Relaxed structures: ZrTiSe4

One point defect at a time was put into strained ZrTiSe4: Se vacancy (next to 2 Ti and 1 Zr); Zr interstitial. The perfect cell has 24 atoms. Its lattice was held, and the atoms relaxed.

A neutral Se vacancy (next to 2 Ti and 1 Zr) in ZrTiSe4 (P2/m), under +2.4% of biaxial strain in the (100) plane, 24-atom cell, relaxed in PBE+D3(BJ) (VASP):
23
Lattice="6.4048 0 -5.854 6.4258 0 5.8556 0.0105 -7.3997 5.8548" pbc="T T T"
Se 5.486 -1.862 -1.555
Se 8.444 -0.049 -1.547
Zr 9.727 -1.926 -0.064
Zr 3.311 -1.774 -0.065
Ti 6.311 -3.762 -0.037
Ti 6.61 -0.317 0.138
Se 10.826 -3.767 1.458
Se 7.25 -5.55 1.648
Se 4.333 -3.698 1.562
Se 7.513 -1.97 1.574
Se 1.098 -1.73 1.573
Se 10.748 -0.002 1.563
Se 2.084 -7.325 4.289
Se 11.766 -5.55 4.281
Se 2.084 -3.774 4.289
Se 8.454 -3.651 4.307
Se 5.497 -1.838 4.299
Ti 12.736 -7.338 5.818
Zr 9.589 -5.55 5.856
Zr 2.88 -5.55 6.032
Ti 6.62 -3.383 5.993
Se 7.288 -5.55 7.209
Se 4.421 -7.333 7.312

A neutral Zr interstitial in ZrTiSe4 (P2/m), under +2.4% of biaxial strain in the (100) plane, 24-atom cell, relaxed in PBE+D3(BJ) (VASP):
{"group": "C2/m", "cell": {"a": 11.71, "b": 14.799, "c": 8.677, "beta": 132.32}, "sites": [["Se", "4i", 0.1985, 0, 0.1503], ["Se", "4i", 0.2079, 0.5, 0.1472], ["Se", "8j", 0.0235, 0.1275, 0.3198], ["Se", "8j", 0.0245, 0.3716, 0.3152], ["Se", "8j", 0.2096, 0.2518, 0.1581], ["Ti", "4g", 0, 0.1365, 0], ["Ti", "4g", 0, 0.3783, 0], ["Zr", "2d", 0, 0.5, 0.5], ["Zr", "4f", 0.25, 0.25, 0.5], ["Zr", "4i", 0.2381, 0, 0.5027]]}
